Relaxed structures: CdZnTi2O6

Biaxial strain was applied to CdZnTi2O6 in the (0001) plane. Positive strain is tensile. The atoms and the rest of the lattice relaxed, so that the only stress is the imposed one.

CdZnTi2O6 (R3), -1% biaxial strain in the (0001) plane, relaxed in PBEsol (GPAW):
{"group": "R3", "cell": {"a": 5.109, "c": 14.364}, "sites": [["Cd", "3a", 0, 0, 0.6357], ["O", "9b", 0.0121, 0.3585, 0.4243], ["O", "9b", 0.0687, 0.7184, 0.9115], ["Ti", "3a", 0, 0, 0.1469], ["Ti", "3a", 0, 0, 0.8503], ["Zn", "3a", 0, 0, 0.3597]]}

CdZnTi2O6 (R3), -0.5% biaxial strain in the (0001) plane, relaxed in PBEsol (GPAW):
{"group": "R3", "cell": {"a": 5.135, "c": 14.292}, "sites": [["Cd", "3a", 0, 0, 0.6351], ["O", "9b", 0.0119, 0.3588, 0.4242], ["O", "9b", 0.0688, 0.7186, 0.9116], ["Ti", "3a", 0, 0, 0.1468], ["Ti", "3a", 0, 0, 0.8505], ["Zn", "3a", 0, 0, 0.3602]]}

CdZnTi2O6 (R3), +0.5% biaxial strain in the (0001) plane, relaxed in PBEsol (GPAW):
{"group": "R3", "cell": {"a": 5.187, "c": 14.155}, "sites": [["Cd", "3a", 0, 0, 0.3662], ["O", "9b", 0.0166, 0.6147, 0.4217], ["O", "9b", 0.026, 0.3448, 0.9092], ["Ti", "3a", 0, 0, 0.1489], ["Ti", "3a", 0, 0, 0.8535], ["Zn", "3a", 0, 0, 0.6387]]}

CdZnTi2O6 (R3), +1% biaxial strain in the (0001) plane, relaxed in PBEsol (GPAW):
{"group": "R3", "cell": {"a": 5.212, "c": 14.089}, "sites": [["Cd", "3a", 0, 0, 0.6332], ["O", "9b", 0.0112, 0.3595, 0.4241], ["O", "9b", 0.0684, 0.7186, 0.9117], ["Ti", "3a", 0, 0, 0.1463], ["Ti", "3a", 0, 0, 0.8513], ["Zn", "3a", 0, 0, 0.3619]]}

CdZnTi2O6 (R3), +1% biaxial strain in the (0001) plane, other dimensions held, relaxed in PBEsol (GPAW):
{"group": "R3", "cell": {"a": 5.212, "c": 14.223}, "sites": [["Cd", "3a", 0, 0, 0.6341], ["O", "9b", 0.0108, 0.3595, 0.4242], ["O", "9b", 0.0679, 0.7184, 0.9112], ["Ti", "3a", 0, 0, 0.1465], ["Ti", "3a", 0, 0, 0.8512], ["Zn", "3a", 0, 0, 0.3619]]}
